Relaxed structures: Fe4CoAl

One point defect at a time was put into Fe4CoAl: Fe-on-Al antisite; Fe vacancy (14-fold site); Al-on-Fe antisite (14-fold site). The perfect cell has 24 atoms. Its lattice was held, and the atoms relaxed.

Fe4CoAl (P4/mmm), spin-polarized, relaxed in PBEsol:
{"group": "P4/mmm", "cell": {"a": 2.809, "c": 8.412}, "sites": [["Al", "1d", 0.5, 0.5, 0.5], ["Co", "1a", 0, 0, 0], ["Fe", "2g", 0, 0, 0.3204], ["Fe", "2h", 0.5, 0.5, 0.1673]]}

Fe4CoAl (P4/mmm), spin-polarized, relaxed in r2SCAN+rVV10:
{"group": "P4/mmm", "cell": {"a": 2.933, "c": 8.213}, "sites": [["Al", "1d", 0.5, 0.5, 0.5], ["Co", "1a", 0, 0, 0], ["Fe", "2g", 0, 0, 0.3283], ["Fe", "2h", 0.5, 0.5, 0.1652]]}

A neutral Fe-on-Al antisite in Fe4CoAl (P4/mmm), 24-atom cell, spin-polarized, relaxed in r2SCAN:
{"group": "I4/mmm", "cell": {"a": 5.889, "c": 16.459}, "sites": [["Al", "2a", 0, 0, 0], ["Al", "4c", 0, 0.5, 0], ["Co", "8f", 0.25, 0.25, 0.25], ["Fe", "2b", 0, 0, 0.5], ["Fe", "4e", 0, 0, 0.1655], ["Fe", "4e", 0, 0, 0.3294], ["Fe", "8g", 0, 0.5, 0.1677], ["Fe", "16m", 0.2452, 0.2452, 0.4145]]}

A neutral Fe-on-Al antisite in Fe4CoAl (P4/mmm), 24-atom cell, spin-polarized, relaxed in PBEsol:
{"group": "I4/mmm", "cell": {"a": 5.618, "c": 16.823}, "sites": [["Al", "2a", 0, 0, 0], ["Al", "4c", 0, 0.5, 0], ["Co", "8f", 0.25, 0.25, 0.25], ["Fe", "2b", 0, 0, 0.5], ["Fe", "4e", 0, 0, 0.1657], ["Fe", "4e", 0, 0, 0.3315], ["Fe", "8g", 0, 0.5, 0.1671], ["Fe", "16m", 0.2461, 0.2461, 0.4126]]}

A neutral Fe-on-Al antisite in Fe4CoAl (P4/mmm), 24-atom cell, spin-polarized, relaxed in r2SCAN+rVV10:
{"group": "I4/mmm", "cell": {"a": 5.866, "c": 16.427}, "sites": [["Al", "2a", 0, 0, 0], ["Al", "4c", 0, 0.5, 0], ["Co", "8f", 0.25, 0.25, 0.25], ["Fe", "2b", 0, 0, 0.5], ["Fe", "4e", 0, 0, 0.1656], ["Fe", "4e", 0, 0, 0.3294], ["Fe", "8g", 0, 0.5, 0.1677], ["Fe", "16m", 0.2452, 0.2452, 0.4145]]}

A neutral Fe vacancy (14-fold site) in Fe4CoAl (P4/mmm), 24-atom cell, spin-polarized, relaxed in r2SCAN:
{"group": "I4mm", "cell": {"a": 5.889, "c": 16.459}, "sites": [["Al", "8c", 0.2401, 0.2401, 0.2479], ["Co", "2a", 0, 0, 0.5042], ["Co", "2a", 0, 0, 0.9991], ["Co", "4b", 0, 0.5, 0.0003], ["Fe", "2a", 0, 0, 0.3407], ["Fe", "2a", 0, 0, 0.6667], ["Fe", "2a", 0, 0, 0.833], ["Fe", "4b", 0, 0.5, 0.1649], ["Fe", "4b", 0, 0.5, 0.3332], ["Fe", "8c", 0.2437, 0.2437, 0.0842], ["Fe", "8c", 0.2481, 0.2481, 0.4177]]}

A neutral Fe vacancy (14-fold site) in Fe4CoAl (P4/mmm), 24-atom cell, spin-polarized, relaxed in PBEsol:
{"group": "I4mm", "cell": {"a": 5.618, "c": 16.823}, "sites": [["Al", "8c", 0.2476, 0.2476, 0.2489], ["Co", "2a", 0, 0, 0.5026], ["Co", "2a", 0, 0, 0.9997], ["Co", "4b", 0, 0.5, 0.0002], ["Fe", "2a", 0, 0, 0.3415], ["Fe", "2a", 0, 0, 0.6613], ["Fe", "2a", 0, 0, 0.8389], ["Fe", "4b", 0, 0.5, 0.1607], ["Fe", "4b", 0, 0.5, 0.3369], ["Fe", "8c", 0.2443, 0.2443, 0.0846], ["Fe", "8c", 0.25, 0.25, 0.9166]]}

A neutral Fe vacancy (14-fold site) in Fe4CoAl (P4/mmm), 24-atom cell, spin-polarized, relaxed in r2SCAN+rVV10:
{"group": "I4mm", "cell": {"a": 5.866, "c": 16.427}, "sites": [["Al", "8c", 0.2398, 0.2398, 0.2478], ["Co", "2a", 0, 0, 0.5042], ["Co", "2a", 0, 0, 0.9991], ["Co", "4b", 0, 0.5, 0.0003], ["Fe", "2a", 0, 0, 0.3408], ["Fe", "2a", 0, 0, 0.6668], ["Fe", "2a", 0, 0, 0.833], ["Fe", "4b", 0, 0.5, 0.1647], ["Fe", "4b", 0, 0.5, 0.3334], ["Fe", "8c", 0.2436, 0.2436, 0.0842], ["Fe", "8c", 0.2482, 0.2482, 0.4178]]}

A neutral Al-on-Fe antisite (14-fold site) in Fe4CoAl (P4/mmm), 24-atom cell, spin-polarized, relaxed in r2SCAN:
{"group": "I4mm", "cell": {"a": 5.889, "c": 16.459}, "sites": [["Al", "2a", 0, 0, 0.1592], ["Al", "8c", 0.242, 0.242, 0.7533], ["Co", "2a", 0, 0, 0.0014], ["Co", "2a", 0, 0, 0.4989], ["Co", "4b", 0, 0.5, 0.499], ["Fe", "2a", 0, 0, 0.334], ["Fe", "2a", 0, 0, 0.6626], ["Fe", "2a", 0, 0, 0.8413], ["Fe", "4b", 0, 0.5, 0.1646], ["Fe", "4b", 0, 0.5, 0.3353], ["Fe", "8c", 0.2451, 0.2451, 0.581], ["Fe", "8c", 0.2487, 0.2487, 0.4169]]}

A neutral Al-on-Fe antisite (14-fold site) in Fe4CoAl (P4/mmm), 24-atom cell, spin-polarized, relaxed in PBEsol:
{"group": "I4mm", "cell": {"a": 5.618, "c": 16.823}, "sites": [["Al", "2a", 0, 0, 0.1581], ["Al", "8c", 0.2411, 0.2411, 0.7538], ["Co", "2a", 0, 0, 0.0006], ["Co", "2a", 0, 0, 0.4985], ["Co", "4b", 0, 0.5, 0.4991], ["Fe", "2a", 0, 0, 0.3352], ["Fe", "2a", 0, 0, 0.6618], ["Fe", "2a", 0, 0, 0.8432], ["Fe", "4b", 0, 0.5, 0.1614], ["Fe", "4b", 0, 0.5, 0.3389], ["Fe", "8c", 0.2445, 0.2445, 0.5808], ["Fe", "8c", 0.2486, 0.2486, 0.4163]]}

A neutral Al-on-Fe antisite (14-fold site) in Fe4CoAl (P4/mmm), 24-atom cell, spin-polarized, relaxed in r2SCAN+rVV10:
{"group": "I4mm", "cell": {"a": 5.866, "c": 16.427}, "sites": [["Al", "2a", 0, 0, 0.1592], ["Al", "8c", 0.242, 0.242, 0.7533], ["Co", "2a", 0, 0, 0.0013], ["Co", "2a", 0, 0, 0.4988], ["Co", "4b", 0, 0.5, 0.499], ["Fe", "2a", 0, 0, 0.334], ["Fe", "2a", 0, 0, 0.6624], ["Fe", "2a", 0, 0, 0.8414], ["Fe", "4b", 0, 0.5, 0.1645], ["Fe", "4b", 0, 0.5, 0.3354], ["Fe", "8c", 0.2452, 0.2452, 0.581], ["Fe", "8c", 0.2486, 0.2486, 0.417]]}
